Relaxed structures: Li2SnF6

Films of Li2SnF6 with (10-10) faces were cut to different thicknesses. Each has the bulk's composition, and bare surfaces. The in-plane lattice was held at the bulk's, and all atoms relaxed.

Li2SnF6 (P-31m), relaxed in r2SCAN (our DFT code):
{"group": "P-31m", "cell": {"a": 4.924, "c": 4.554}, "sites": [["F", "6k", 0, 0.3269, 0.2534], ["Li", "2d", "1/3", "2/3", 0.5], ["Sn", "1a", 0, 0, 0]]}

Li2SnF6 (P-31m), relaxed in r2SCAN+D3(BJ) (our DFT code):
{"group": "P-31m", "cell": {"a": 4.897, "c": 4.539}, "sites": [["F", "6k", 0, 0.3284, 0.2538], ["Li", "2d", "1/3", "2/3", 0.5], ["Sn", "1a", 0, 0, 0]]}

Li2SnF6 (P-31m), relaxed in RPBE (SIESTA):
{"group": "P-31m", "cell": {"a": 5.201, "c": 4.718}, "sites": [["F", "6k", 0, 0.3213, 0.2522], ["Li", "2d", "1/3", "2/3", 0.5], ["Sn", "1a", 0, 0, 0]]}

The (10-10) surface of Li2SnF6 (P-31m), 8.7 Å film, relaxed in r2SCAN (our DFT code):
18
Lattice="4.925 0 0 0 4.5544 0 0 0 20.2817" pbc="T T F"
F 1.537 1.062 6.603
F 3.388 3.493 6.603
Li 0 2.277 6.759
Sn 2.463 0 7.978
F 4.044 1.198 8.013
F 0.881 3.357 8.013
F 1.654 1.14 9.392
F 3.271 3.415 9.392
Li 0 2.277 9.481
Li 2.463 2.277 10.801
F 4.117 1.14 10.89
F 0.808 3.415 10.89
Sn 0 0 12.304
F 1.582 1.198 12.269
F 3.343 3.357 12.269
Li 2.463 2.277 13.523
F 3.999 1.062 13.679
F 0.926 3.493 13.679

The (10-10) surface of Li2SnF6 (P-31m), 8.7 Å film, relaxed in PBE (our DFT code):
18
Lattice="5.0449 0 0 0 4.6311 0 0 0 20.2817" pbc="T T F"
F 1.566 1.066 6.53
F 3.479 3.565 6.53
Li 0 2.316 6.725
Sn 2.522 0 7.917
F 4.123 1.221 7.964
F 0.921 3.41 7.964
F 1.704 1.153 9.357
F 3.341 3.478 9.357
Li 0 2.316 9.484
Li 2.522 2.316 10.798
F 4.227 1.153 10.925
F 0.818 3.478 10.925
F 1.601 1.221 12.318
F 3.444 3.41 12.318
Sn 0 0 12.364
Li 2.522 2.316 13.557
F 4.089 1.066 13.752
F 0.956 3.565 13.752

The (10-10) surface of Li2SnF6 (P-31m), 8.7 Å film, relaxed in r2SCAN+D3(BJ) (our DFT code):
18
Lattice="4.8975 0 0 0 4.539 0 0 0 20.2817" pbc="T T F"
F 1.53 1.061 6.605
F 3.368 3.478 6.605
Li 0 2.269 6.761
Sn 2.449 0 7.984
F 4.03 1.194 8.02
F 0.868 3.345 8.02
F 1.642 1.137 9.398
F 3.255 3.402 9.398
Li 0 2.269 9.482
Li 2.449 2.269 10.8
F 4.091 1.137 10.883
F 0.806 3.402 10.883
Sn 0 0 12.298
F 1.581 1.194 12.262
F 3.317 3.345 12.262
Li 2.449 2.269 13.521
F 3.978 1.061 13.677
F 0.919 3.478 13.677

The (10-10) surface of Li2SnF6 (P-31m), 8.7 Å film, relaxed in RPBE (SIESTA):
18
Lattice="5.2007 0 0 0 4.7174 0 0 0 20.2817" pbc="T T F"
F 1.62 1.073 6.422
F 3.58 3.645 6.422
Li 0 2.359 6.625
Sn 2.6 0 7.847
F 4.241 1.242 7.904
F 0.96 3.475 7.904
F 1.763 1.173 9.319
F 3.438 3.544 9.319
Li 0 2.359 9.466
Li 2.6 2.359 10.816
F 4.363 1.173 10.963
F 0.837 3.544 10.963
Sn 0 0 12.435
F 1.641 1.242 12.378
F 3.56 3.475 12.378
Li 2.6 2.359 13.656
F 4.221 1.073 13.86
F 0.98 3.645 13.86

The (10-10) surface of Li2SnF6 (P-31m), 17.5 Å film, relaxed in r2SCAN (our DFT code):
36
Lattice="4.925 0 0 0 4.5544 0 0 0 29.0198" pbc="T T F"
F 1.537 1.061 6.71
F 3.388 3.493 6.71
Li 0 2.277 6.859
Sn 2.463 0 8.086
F 4.045 1.199 8.115
F 0.88 3.356 8.115
F 1.654 1.138 9.501
F 3.271 3.417 9.501
Li 0 2.277 9.57
Li 2.463 2.277 10.942
F 4.12 1.156 10.987
F 0.805 3.399 10.987
Sn 0 0 12.38
F 1.609 1.154 12.376
F 3.316 3.4 12.376
F 4.12 1.154 13.774
Li 2.463 2.277 13.795
F 0.805 3.4 13.774
F 1.657 1.154 15.246
Li 0 2.277 15.225
F 3.268 3.4 15.246
Sn 2.463 0 16.639
F 4.072 1.154 16.644
F 0.853 3.4 16.644
F 1.657 1.156 18.032
F 3.268 3.399 18.032
Li 0 2.277 18.078
Li 2.463 2.277 19.45
F 4.117 1.138 19.519
F 0.808 3.417 19.519
Sn 0 0 20.934
F 1.582 1.199 20.904
F 3.343 3.356 20.904
Li 2.463 2.277 22.16
F 4 1.061 22.31
F 0.925 3.493 22.31

The (10-10) surface of Li2SnF6 (P-31m), 17.5 Å film, relaxed in PBE (our DFT code):
36
Lattice="5.0449 0 0 0 4.6311 0 0 0 29.0198" pbc="T T F"
F 1.567 1.065 6.534
F 3.478 3.566 6.534
Li 0 2.316 6.721
Sn 2.522 0 7.923
F 4.124 1.222 7.963
F 0.921 3.409 7.963
F 1.703 1.15 9.363
F 3.342 3.481 9.363
Li 0 2.316 9.464
Li 2.522 2.316 10.85
F 4.229 1.172 10.917
F 0.816 3.459 10.917
Sn 0 0 12.33
F 1.632 1.169 12.324
F 3.413 3.462 12.324
F 4.228 1.17 13.743
F 0.817 3.461 13.743
Li 2.522 2.316 13.776
Li 0 2.316 15.243
F 1.706 1.17 15.277
F 3.339 3.461 15.277
Sn 2.522 0 16.69
F 4.155 1.169 16.696
F 0.89 3.462 16.696
F 1.706 1.172 18.103
F 3.338 3.459 18.103
Li 0 2.316 18.17
Li 2.522 2.316 19.556
F 4.226 1.15 19.657
F 0.819 3.481 19.657
Sn 0 0 21.097
F 1.601 1.222 21.056
F 3.444 3.409 21.056
Li 2.522 2.316 22.298
F 4.089 1.065 22.486
F 0.956 3.566 22.486

The (10-10) surface of Li2SnF6 (P-31m), 17.5 Å film, relaxed in r2SCAN+D3(BJ) (our DFT code):
36
Lattice="4.8975 0 0 0 4.539 0 0 0 29.0198" pbc="T T F"
F 1.53 1.061 6.733
F 3.367 3.478 6.733
Li 0 2.269 6.883
Sn 2.449 0 8.113
F 4.03 1.195 8.144
F 0.868 3.344 8.144
F 1.642 1.135 9.528
F 3.256 3.404 9.528
Li 0 2.269 9.593
F 4.093 1.153 10.999
Li 2.449 2.269 10.96
F 0.804 3.385 10.999
Sn 0 0 12.391
F 1.608 1.152 12.386
F 3.29 3.387 12.386
F 4.093 1.152 13.784
Li 2.449 2.269 13.799
F 0.804 3.387 13.784
F 1.644 1.152 15.236
Li 0 2.269 15.221
F 3.253 3.387 15.236
Sn 2.449 0 16.629
F 4.056 1.152 16.634
F 0.841 3.387 16.634
F 1.645 1.153 18.021
F 3.253 3.385 18.021
Li 0 2.269 18.06
Li 2.449 2.269 19.427
F 4.091 1.135 19.492
F 0.807 3.404 19.492
Sn 0 0 20.906
F 1.581 1.195 20.876
F 3.316 3.344 20.876
Li 2.449 2.269 22.137
F 3.979 1.061 22.286
F 0.919 3.478 22.286

The (10-10) surface of Li2SnF6 (P-31m), 17.5 Å film, relaxed in RPBE (SIESTA):
36
Lattice="5.2007 0 0 0 4.7174 0 0 0 29.0198" pbc="T T F"
F 1.622 1.073 6.292
F 3.579 3.645 6.292
Li 0 2.359 6.484
Sn 2.6 0 7.718
F 4.242 1.243 7.766
F 0.958 3.475 7.766
F 1.764 1.171 9.19
F 3.437 3.546 9.19
Li 0 2.359 9.306
Li 2.6 2.359 10.734
F 4.365 1.192 10.816
F 0.836 3.526 10.816
Sn 0 0 12.263
F 1.67 1.19 12.255
F 3.531 3.528 12.255
F 4.364 1.19 13.709
F 0.836 3.528 13.709
Li 2.6 2.359 13.753
F 1.764 1.19 15.311
Li 0 2.359 15.267
F 3.437 3.528 15.311
Sn 2.6 0 16.757
F 4.27 1.19 16.765
F 0.93 3.528 16.765
F 1.765 1.192 18.203
F 3.436 3.526 18.203
Li 0 2.359 18.285
Li 2.6 2.359 19.714
F 4.364 1.171 19.829
F 0.837 3.546 19.829
Sn 0 0 21.302
F 1.642 1.243 21.254
F 3.559 3.475 21.254
Li 2.6 2.359 22.536
F 4.222 1.073 22.728
F 0.979 3.645 22.728
